Ba3Fe2O5F2 (I4/mmm)

The starting structure is that of Ba3In2O5F2 (I4/mmm), with In replaced by Fe.

VASP relaxed the atoms and the lattice in PBE+U, with PBE PAW potentials (O, F, Fe_pv, Ba_sv_GW), a 520 eV cutoff, Gaussian smearing of 0.05 eV, U = 5.3 eV on Fe d and 4×4×4 k-points along the computed cell's own vectors. r2SCAN was run once at that geometry, with no U, from the same starting spins. The spins are collinear and spin–orbit coupling is left out, so no moment has an orbital part. An atom's moment is the part within a sphere round it, so the atoms' moments needn't add up to the cell's. In a test, such moments on V to Ni lay typically 0.2 to 0.4 μB from measured ordered moments. In a test, a search of spin orders like the one below ended with antiparallel spins for three in four known antiferromagnets, and with parallel ones for seven in eight ferromagnets.

Computing times, on virtual CPUs of a shared Intel Xeon server
Method | k-points | Work | Runs | Total CPU time
PBE+U (VASP) | 4×4×4 | 1 cell of 24 atoms, relaxed | 8 | 8.6 h
r2SCAN (VASP) | 4×4×4 | 1 cell of 24 atoms, fixed geometry | 1 | 3.1 h
A total includes any relaxation, mostly from another method's geometry, and further runs for band edges, spin states, other properties or references, whose cells and meshes can differ.

The PBE+U formation energy is against the pure elements, each relaxed by the same method but with no U on Fe. It includes the fitted corrections of Wang et al. (2021) that the Materials Project uses: −0.687 eV for each O, −0.462 eV for each F and −2.256 eV for each Fe. In a test on known compounds, such values lay typically 0.05 eV per atom from measured enthalpies, and over 0.18 in one case of ten. It doesn't show whether the crystal is stable against other compounds.

The crystal is tetragonal (I4/mmm). Its 24-atom cell in POSCAR format:
Ba3Fe2O5F2
1.0
4.0047 4.0047 0
-4.0047 4.0047 0
-2.0024 2.0024 11.4626
O F Fe Ba
10 4 4 6
Direct
0.25 0.1531 0.1939
0.75 0.1531 0.1939
0 0 0
0.75 0.8469 0.8061
0.25 0.8469 0.8061
0.75 0.6531 0.1939
0.25 0.6531 0.1939
0.5 0.5 0
0.25 0.3469 0.8061
0.75 0.3469 0.8061
0.5 0.2953 0.4093
0.5 0.7047 0.5907
0 0.7953 0.4093
0 0.2047 0.5907
0.5 0.5843 0.8314
0.5 0.4157 0.1686
0 0.0843 0.8314
0 0.9157 0.1686
0.5 0 0
0.5 0.8261 0.3478
0.5 0.1739 0.6522
0 0.5 0
0 0.3261 0.3478
0 0.6739 0.6522

Spin moments in μB, in the same order of atoms:
PBE+U: 0.00 0.00 0.00 0.00 0.00 0.00 0.00 0.00 0.00 0.00 −0.01 0.01 0.01 −0.01 4.16 −4.16 −4.16 4.16 0.00 0.00 0.00 0.00 0.00 0.00
r2SCAN: 0.00 0.00 0.00 0.00 0.00 0.00 0.00 0.00 0.00 0.00 −0.01 0.01 0.01 −0.01 3.90 −3.90 −3.90 3.90 0.00 0.00 0.00 0.00 0.00 0.00

Net spin moment of the 24-atom cell: PBE+U gives 0.00 μB, r2SCAN gives 0.00 μB
Formation energy: PBE+U gives −2.835 eV/atom
Volume: PBE+U gives 15.32 Å³ per atom

In PBE+U the state given has antiparallel spins that cancel, and a gap at the computed k-points. Its spins started with sizes of 5 μB on Fe. The cell was doubled to hold this order. The crystal was first relaxed from a start with parallel spins, and two other patterns of signs were then tried at that geometry. The lower lay 229 meV per atom of Fe below the first state, so it was relaxed in its turn and is the one given. The first had parallel spins, with a net moment of 20.01 μB for this cell. An order that wasn't tried may lie lower. The relaxation kept the symmetry of the atoms and their starting spins. Any distortions of under 0.02 Å were then averaged out.